Relaxed structures: MnB

A uniaxial stress strained MnB along [010]. Positive strain is tensile. The atoms and the rest of the lattice relaxed, so that the only stress is the imposed one.

MnB (Pnma), spin-polarized, relaxed in PBEsol (VASP):
{"group": "Pnma", "cell": {"a": 5.361, "b": 2.963, "c": 4.07}, "sites": [["B", "4c", 0.0343, 0.25, 0.6169], ["Mn", "4c", 0.1758, 0.25, 0.1234]]}

MnB (Pnma), -1.5% uniaxial strain along [010], spin-polarized, relaxed in PBEsol (VASP):
{"group": "Pnma", "cell": {"a": 5.391, "b": 2.918, "c": 4.081}, "sites": [["B", "4c", 0.0344, 0.25, 0.6172], ["Mn", "4c", 0.1759, 0.25, 0.1229]]}

MnB (Pnma), -0.75% uniaxial strain along [010], spin-polarized, relaxed in PBEsol (VASP):
{"group": "Pnma", "cell": {"a": 5.376, "b": 2.94, "c": 4.076}, "sites": [["B", "4c", 0.0343, 0.25, 0.617], ["Mn", "4c", 0.1759, 0.25, 0.1232]]}

MnB (Pnma), +0.75% uniaxial strain along [010], spin-polarized, relaxed in PBEsol (VASP):
{"group": "Pnma", "cell": {"a": 5.347, "b": 2.985, "c": 4.064}, "sites": [["B", "4c", 0.0342, 0.25, 0.6169], ["Mn", "4c", 0.1758, 0.25, 0.1237]]}

MnB (Pnma), +1.5% uniaxial strain along [010], spin-polarized, relaxed in PBEsol (VASP):
{"group": "Pnma", "cell": {"a": 5.333, "b": 3.007, "c": 4.058}, "sites": [["B", "4c", 0.0342, 0.25, 0.6169], ["Mn", "4c", 0.1757, 0.25, 0.1239]]}

MnB (Pnma), +1.5% uniaxial strain along [010], other dimensions held, spin-polarized, relaxed in PBEsol (VASP):
{"group": "Pnma", "cell": {"a": 5.361, "b": 3.007, "c": 4.07}, "sites": [["B", "4c", 0.034, 0.25, 0.6167], ["Mn", "4c", 0.1758, 0.25, 0.1238]]}
